Tetragonal Zr3TiSe8 from first principles

This crystal was derived from ZrO2 (P42/nmc) by replacing 25% of the Zr by Ti in an ordered pattern, then replacing O by Se.

Method
PBEsol: plane-wave DFT (VASP), gave the structure
MACE-MPA-0: machine-learned potential, relaxed for itself

Computing times, on virtual CPUs of a shared server
Method | k-points | One run
PBEsol (VASP) | 5×5×5 | 4 min on 4 CPUs
MACE-MPA-0 | n/a | under 1 s on 1 CPU
One run is the wall time to compute the 12-atom cell from scratch, at fixed geometry with those k-points, plus any analysis of its bands, orbitals and charges, which differs between methods.

A machine-learned potential finds that this structure, once disturbed, distorts and gains at least 103 meV per atom.

Structure
The crystal is tetragonal (I-42m). Its primitive cell in extended XYZ format, in Å:
12
Lattice="2.9149 -7.5251 0 8.0699 0.0057 0 -5.4924 3.7597 4.5631" pbc="T T T"
Se 1.736 -1.188 2.758
Se 7.228 -4.948 1.805
Se 4.435 -3.036 2.495
Se -1.058 0.724 2.068
Se 4.776 -1.082 0
Se 2.737 -4.061 0
Se 5.141 -6.543 0
Se 7.96 -2.425 0
Ti 0 0 0
Zr 5.492 -3.76 0
Zr 4.035 0.003 2.282
Zr 1.457 -3.763 2.282

Zr has 8 Se at 2.63 to 3.07 Å; Ti has 4 Se at 2.43 Å.

Stability
At 0 K, MACE-MPA-0 finds it unstable against strain.

Properties
Property | PBEsol | MACE-MPA-0
Band gap (eV) | 0.21 | n/a
Formation energy (eV/atom) | −1.044 | −1.023
Volume per atom (Å³) | 23.10 | 24.16